Relaxed structures: Mo3WN2

A uniaxial stress strained Mo3WN2 along [001]. Positive strain is tensile. Indices refer to the conventional cell of the ordered crystal (Pmm2). The atoms and the rest of the lattice relaxed, so that the only stress is the imposed one.

Mo3WN2 (Pmm2), relaxed in r2SCAN+SOC:
{"group": "Pmm2", "cell": {"a": 2.875, "b": 4.192, "c": 5.965}, "sites": [["Mo", "1a", 0, 0, 0.6659], ["Mo", "1d", 0.5, 0.5, 0.3356], ["Mo", "1d", 0.5, 0.5, 0.8838], ["N", "1b", 0, 0.5, 0.6204], ["N", "1c", 0.5, 0, 0.3787], ["W", "1a", 0, 0, 0.1156]]}

Mo3WN2 (Pmm2), -1% uniaxial strain along [001], relaxed in r2SCAN:
{"group": "Pmm2", "cell": {"a": 2.887, "b": 4.198, "c": 5.904}, "sites": [["Mo", "1a", 0, 0, 0.6653], ["Mo", "1d", 0.5, 0.5, 0.3361], ["Mo", "1d", 0.5, 0.5, 0.884], ["N", "1b", 0, 0.5, 0.6202], ["N", "1c", 0.5, 0, 0.3789], ["W", "1a", 0, 0, 0.1156]]}

Mo3WN2 (Pmm2), -1% uniaxial strain along [001], relaxed in PBEsol:
{"group": "Pmm2", "cell": {"a": 2.879, "b": 4.176, "c": 5.853}, "sites": [["Mo", "1a", 0, 0, 0.6613], ["Mo", "1d", 0.5, 0.5, 0.34], ["Mo", "1d", 0.5, 0.5, 0.8835], ["N", "1b", 0, 0.5, 0.6214], ["N", "1c", 0.5, 0, 0.3782], ["W", "1a", 0, 0, 0.1156]]}

Mo3WN2 (Pmm2), -1% uniaxial strain along [001], relaxed in r2SCAN+SOC:
{"group": "Pmm2", "cell": {"a": 2.886, "b": 4.199, "c": 5.906}, "sites": [["Mo", "1a", 0, 0, 0.6654], ["Mo", "1d", 0.5, 0.5, 0.336], ["Mo", "1d", 0.5, 0.5, 0.8838], ["N", "1b", 0, 0.5, 0.62], ["N", "1c", 0.5, 0, 0.379], ["W", "1a", 0, 0, 0.1158]]}

Mo3WN2 (Pmm2), -1% uniaxial strain along [001], relaxed in HSE06:
{"group": "Pmm2", "cell": {"a": 2.871, "b": 4.177, "c": 5.855}, "sites": [["Mo", "1a", 0, 0, 0.6643], ["Mo", "1d", 0.5, 0.5, 0.3374], ["Mo", "1d", 0.5, 0.5, 0.8827], ["N", "1b", 0, 0.5, 0.6197], ["N", "1c", 0.5, 0, 0.3799], ["W", "1a", 0, 0, 0.116]]}

Mo3WN2 (Pmm2), +1% uniaxial strain along [001], relaxed in r2SCAN:
{"group": "Pmm2", "cell": {"a": 2.865, "b": 4.184, "c": 6.024}, "sites": [["Mo", "1a", 0, 0, 0.6663], ["Mo", "1d", 0.5, 0.5, 0.3354], ["Mo", "1d", 0.5, 0.5, 0.884], ["N", "1b", 0, 0.5, 0.621], ["N", "1c", 0.5, 0, 0.378], ["W", "1a", 0, 0, 0.1154]]}

Mo3WN2 (Pmm2), +1% uniaxial strain along [001], relaxed in PBEsol:
{"group": "Pmm2", "cell": {"a": 2.856, "b": 4.163, "c": 5.972}, "sites": [["Mo", "1a", 0, 0, 0.6624], ["Mo", "1d", 0.5, 0.5, 0.3392], ["Mo", "1d", 0.5, 0.5, 0.8835], ["N", "1b", 0, 0.5, 0.622], ["N", "1c", 0.5, 0, 0.3775], ["W", "1a", 0, 0, 0.1154]]}

Mo3WN2 (Pmm2), +1% uniaxial strain along [001], relaxed in r2SCAN+SOC:
{"group": "Pmm2", "cell": {"a": 2.864, "b": 4.185, "c": 6.025}, "sites": [["Mo", "1a", 0, 0, 0.6663], ["Mo", "1d", 0.5, 0.5, 0.3353], ["Mo", "1d", 0.5, 0.5, 0.8838], ["N", "1b", 0, 0.5, 0.6208], ["N", "1c", 0.5, 0, 0.3782], ["W", "1a", 0, 0, 0.1155]]}

Mo3WN2 (Pmm2), +1% uniaxial strain along [001], relaxed in HSE06:
{"group": "Pmm2", "cell": {"a": 2.847, "b": 4.166, "c": 5.973}, "sites": [["Mo", "1a", 0, 0, 0.6649], ["Mo", "1d", 0.5, 0.5, 0.3372], ["Mo", "1d", 0.5, 0.5, 0.8828], ["N", "1b", 0, 0.5, 0.6204], ["N", "1c", 0.5, 0, 0.3792], ["W", "1a", 0, 0, 0.1156]]}

Mo3WN2 (Pmm2), +2% uniaxial strain along [001], relaxed in r2SCAN:
{"group": "Pmm2", "cell": {"a": 2.855, "b": 4.178, "c": 6.083}, "sites": [["Mo", "1a", 0, 0, 0.6667], ["Mo", "1d", 0.5, 0.5, 0.3351], ["Mo", "1d", 0.5, 0.5, 0.8839], ["N", "1b", 0, 0.5, 0.6214], ["N", "1c", 0.5, 0, 0.3776], ["W", "1a", 0, 0, 0.1154]]}

Mo3WN2 (Pmm2), +2% uniaxial strain along [001], relaxed in PBEsol:
{"group": "Pmm2", "cell": {"a": 2.845, "b": 4.157, "c": 6.031}, "sites": [["Mo", "1a", 0, 0, 0.6628], ["Mo", "1d", 0.5, 0.5, 0.3389], ["Mo", "1d", 0.5, 0.5, 0.8834], ["N", "1b", 0, 0.5, 0.6223], ["N", "1c", 0.5, 0, 0.3771], ["W", "1a", 0, 0, 0.1154]]}

Mo3WN2 (Pmm2), +2% uniaxial strain along [001], relaxed in r2SCAN+SOC:
{"group": "Pmm2", "cell": {"a": 2.854, "b": 4.178, "c": 6.085}, "sites": [["Mo", "1a", 0, 0, 0.6667], ["Mo", "1d", 0.5, 0.5, 0.335], ["Mo", "1d", 0.5, 0.5, 0.8836], ["N", "1b", 0, 0.5, 0.6212], ["N", "1c", 0.5, 0, 0.3778], ["W", "1a", 0, 0, 0.1156]]}

Mo3WN2 (Pmm2), +2% uniaxial strain along [001], relaxed in HSE06:
{"group": "Pmm2", "cell": {"a": 2.835, "b": 4.161, "c": 6.032}, "sites": [["Mo", "1a", 0, 0, 0.6652], ["Mo", "1d", 0.5, 0.5, 0.3371], ["Mo", "1d", 0.5, 0.5, 0.8827], ["N", "1b", 0, 0.5, 0.6208], ["N", "1c", 0.5, 0, 0.3787], ["W", "1a", 0, 0, 0.1155]]}

Mo3WN2 (Pmm2), +2% uniaxial strain along [001], other dimensions held, relaxed in r2SCAN:
{"group": "Pmm2", "cell": {"a": 2.876, "b": 4.191, "c": 6.083}, "sites": [["Mo", "1a", 0, 0, 0.6669], ["Mo", "1d", 0.5, 0.5, 0.3349], ["Mo", "1d", 0.5, 0.5, 0.8836], ["N", "1b", 0, 0.5, 0.6216], ["N", "1c", 0.5, 0, 0.3772], ["W", "1a", 0, 0, 0.1158]]}

Mo3WN2 (Pmm2), +2% uniaxial strain along [001], other dimensions held, relaxed in PBEsol:
{"group": "Pmm2", "cell": {"a": 2.868, "b": 4.169, "c": 6.031}, "sites": [["Mo", "1a", 0, 0, 0.6629], ["Mo", "1d", 0.5, 0.5, 0.3388], ["Mo", "1d", 0.5, 0.5, 0.8829], ["N", "1b", 0, 0.5, 0.6225], ["N", "1c", 0.5, 0, 0.3769], ["W", "1a", 0, 0, 0.116]]}

Mo3WN2 (Pmm2), +2% uniaxial strain along [001], other dimensions held, relaxed in r2SCAN+SOC:
{"group": "Pmm2", "cell": {"a": 2.875, "b": 4.192, "c": 6.085}, "sites": [["Mo", "1a", 0, 0, 0.6669], ["Mo", "1d", 0.5, 0.5, 0.3349], ["Mo", "1d", 0.5, 0.5, 0.8833], ["N", "1b", 0, 0.5, 0.6214], ["N", "1c", 0.5, 0, 0.3775], ["W", "1a", 0, 0, 0.116]]}

Mo3WN2 (Pmm2), +2% uniaxial strain along [001], other dimensions held, relaxed in HSE06:
{"group": "Pmm2", "cell": {"a": 2.86, "b": 4.17, "c": 6.032}, "sites": [["Mo", "1a", 0, 0, 0.6656], ["Mo", "1d", 0.5, 0.5, 0.3367], ["Mo", "1d", 0.5, 0.5, 0.8822], ["N", "1b", 0, 0.5, 0.6209], ["N", "1c", 0.5, 0, 0.3785], ["W", "1a", 0, 0, 0.1162]]}
